Relaxed structures: CaIrO3

Films of CaIrO3 with (001) faces were cut to different thicknesses. Each has the bulk's composition, and bare surfaces. The in-plane lattice was held at the bulk's, and all atoms relaxed.

CaIrO3 (Pnma), relaxed in r2SCAN:
{"group": "Pnma", "cell": {"a": 5.634, "b": 7.641, "c": 5.289}, "sites": [["Ca", "4c", 0.0647, 0.25, 0.4799], ["Ir", "4a", 0, 0, 0], ["O", "4c", 0.0424, 0.75, 0.1074], ["O", "8d", 0.1968, 0.5527, 0.6903]]}

CaIrO3 (Pnma), relaxed in PBEsol:
{"group": "Pnma", "cell": {"a": 5.62, "b": 7.61, "c": 5.253}, "sites": [["Ca", "4c", 0.066, 0.25, 0.4787], ["Ir", "4a", 0, 0, 0], ["O", "4c", 0.0437, 0.75, 0.1095], ["O", "8d", 0.1965, 0.5535, 0.6889]]}

The (001) surface of CaIrO3 (Pnma), 5.3 Å film, relaxed in r2SCAN:
20
Lattice="5.6348 0 0 0 7.6412 0 0 0 17.6108" pbc="T T F"
O 1.16 0.021 6.449
O 1.16 3.8 6.449
Ca 5.565 1.91 7.02
O 3.017 1.91 7.124
Ca 0.184 5.731 7.386
Ir 2.678 0.059 7.561
Ir 2.678 3.761 7.561
O 2.471 5.731 7.946
O 4.631 0.067 8.185
O 4.631 3.754 8.185
O 1.814 0.067 9.426
O 1.814 3.754 9.426
O 5.288 5.731 9.665
Ir 5.495 0.059 10.049
Ir 5.495 3.761 10.049
Ca 3.002 5.731 10.225
O 0.2 1.91 10.487
Ca 2.748 1.91 10.59
O 3.977 0.021 11.162
O 3.977 3.8 11.162

The (001) surface of CaIrO3 (Pnma), 5.3 Å film, relaxed in PBEsol:
20
Lattice="5.6198 0 0 0 7.6103 0 0 0 17.6108" pbc="T T F"
O 1.147 4.012 6.518
O 1.147 7.403 6.518
Ca 0.25 1.903 7.053
O 2.587 1.903 7.136
Ca 5.46 5.708 7.365
Ir 2.671 0.047 7.606
Ir 2.671 3.758 7.606
O 2.956 5.708 7.962
O 4.605 0.217 8.136
O 4.605 3.589 8.136
O 1.795 0.217 9.474
O 1.795 3.589 9.474
O 0.146 5.708 9.649
Ir 5.481 0.047 10.004
Ir 5.481 3.758 10.004
Ca 2.65 5.708 10.246
O 5.397 1.903 10.475
Ca 3.06 1.903 10.558
O 3.957 4.012 11.093
O 3.957 7.403 11.093

The (001) surface of CaIrO3 (Pnma), 7.9 Å film, relaxed in r2SCAN:
30
Lattice="5.6348 0 0 0 7.6412 0 0 0 20.2375" pbc="T T F"
O 0.926 4.006 6.432
O 0.926 7.455 6.432
Ca 5.625 1.91 7.116
O 2.454 1.91 7.18
Ca 5.285 5.731 7.333
Ir 2.465 3.829 7.517
Ir 2.465 7.633 7.517
O 2.829 5.731 7.585
O 4.484 0.327 8.405
O 4.484 3.494 8.405
O 1.795 0.272 9.326
O 1.795 3.548 9.326
O 0.187 5.731 9.535
Ca 3.269 1.91 9.914
Ir 0 0 10.119
Ir 0 3.821 10.119
Ca 2.366 5.731 10.324
O 5.448 1.91 10.703
O 3.84 4.093 10.912
O 3.84 7.369 10.912
O 1.151 4.147 11.833
O 1.151 7.315 11.833
Ir 3.17 0.008 12.72
O 2.806 1.91 12.652
Ir 3.17 3.812 12.72
Ca 0.35 1.91 12.904
Ca 0.01 5.731 13.121
O 3.181 5.731 13.058
O 4.709 0.186 13.805
O 4.709 3.635 13.805

The (001) surface of CaIrO3 (Pnma), 7.9 Å film, relaxed in PBEsol:
30
Lattice="5.6198 0 0 0 7.6103 0 0 0 20.2375" pbc="T T F"
O 1.058 3.983 6.6
O 1.058 7.433 6.6
O 2.683 1.903 7.081
Ca 0.233 1.903 7.233
Ca 5.423 5.708 7.298
Ir 2.678 0.024 7.594
Ir 2.678 3.781 7.594
O 3.04 5.708 7.673
O 4.547 0.38 8.437
O 4.547 3.425 8.437
O 1.766 0.348 9.324
O 1.766 3.458 9.324
O 0.229 5.708 9.486
Ir 0 0 10.119
Ca 3.222 1.903 10.074
Ir 0 3.805 10.119
Ca 2.398 5.708 10.163
O 5.391 1.903 10.751
O 3.854 4.153 10.914
O 3.854 7.263 10.914
O 1.073 4.185 11.801
O 1.073 7.23 11.801
O 2.58 1.903 12.564
Ir 2.941 3.829 12.643
Ir 2.941 7.586 12.643
Ca 0.196 1.903 12.939
Ca 5.387 5.708 13.005
O 2.936 5.708 13.157
O 4.562 0.177 13.637
O 4.562 3.628 13.637

The (001) surface of CaIrO3 (Pnma), 10.5 Å film, relaxed in r2SCAN:
40
Lattice="5.6348 0 0 0 7.6412 0 0 0 22.8642" pbc="T T F"
O 1.006 3.989 6.485
O 1.006 7.473 6.485
O 2.63 1.91 7.128
Ca 0.101 1.91 7.166
Ca 5.388 5.731 7.307
Ir 2.594 0.015 7.518
Ir 2.594 3.806 7.518
O 2.936 5.731 7.61
O 4.549 0.331 8.444
O 4.549 3.49 8.444
O 1.848 0.302 9.316
O 1.848 3.519 9.316
O 0.269 5.731 9.503
Ca 3.312 1.91 9.999
Ir 0.057 0.002 10.099
Ir 0.057 3.819 10.099
Ca 2.527 5.731 10.189
O 5.478 1.91 10.682
O 3.983 4.235 11.1
O 3.983 7.226 11.1
O 1.165 4.235 11.764
O 1.165 7.226 11.764
O 2.661 1.91 12.182
Ca 5.344 5.731 12.675
Ir 2.875 0.002 12.765
Ir 2.875 3.819 12.765
Ca 0.495 1.91 12.865
O 3.086 5.731 13.361
O 4.666 0.302 13.549
O 4.666 3.519 13.549
O 1.731 0.331 14.42
O 1.731 3.49 14.42
Ir 5.411 0.015 15.346
Ir 5.411 3.806 15.346
O 0.119 5.731 15.254
Ca 2.57 5.731 15.558
Ca 2.918 1.91 15.698
O 5.447 1.91 15.736
O 3.823 3.989 16.379
O 3.823 7.473 16.379

The (001) surface of CaIrO3 (Pnma), 10.5 Å film, relaxed in PBEsol:
40
Lattice="5.6198 0 0 0 7.6103 0 0 0 22.8642" pbc="T T F"
O 1.035 3.961 6.587
O 1.035 7.455 6.587
O 2.704 1.903 7.14
Ca 0.211 1.903 7.253
Ca 5.43 5.708 7.291
Ir 2.668 0.01 7.569
Ir 2.668 3.795 7.569
O 3.013 5.708 7.592
O 4.532 0.347 8.462
O 4.532 3.458 8.462
O 1.775 0.332 9.333
O 1.775 3.473 9.333
O 0.238 5.708 9.488
Ca 3.252 1.903 10.012
Ir 0.009 0 10.106
Ir 0.009 3.806 10.106
Ca 2.457 5.708 10.2
O 5.393 1.903 10.71
O 3.922 4.233 11.102
O 3.922 7.183 11.102
O 1.112 4.233 11.762
O 1.112 7.183 11.762
O 2.583 1.903 12.154
Ca 5.267 5.708 12.665
Ir 2.818 0 12.758
Ir 2.818 3.806 12.758
Ca 0.442 1.903 12.852
O 3.048 5.708 13.376
O 4.584 0.332 13.531
O 4.584 3.473 13.531
O 1.722 0.347 14.402
O 1.722 3.458 14.402
Ir 5.478 0.01 15.295
Ir 5.478 3.795 15.295
O 0.203 5.708 15.272
Ca 3.021 1.903 15.611
Ca 2.62 5.708 15.573
O 5.514 1.903 15.724
O 3.845 3.961 16.277
O 3.845 7.455 16.277
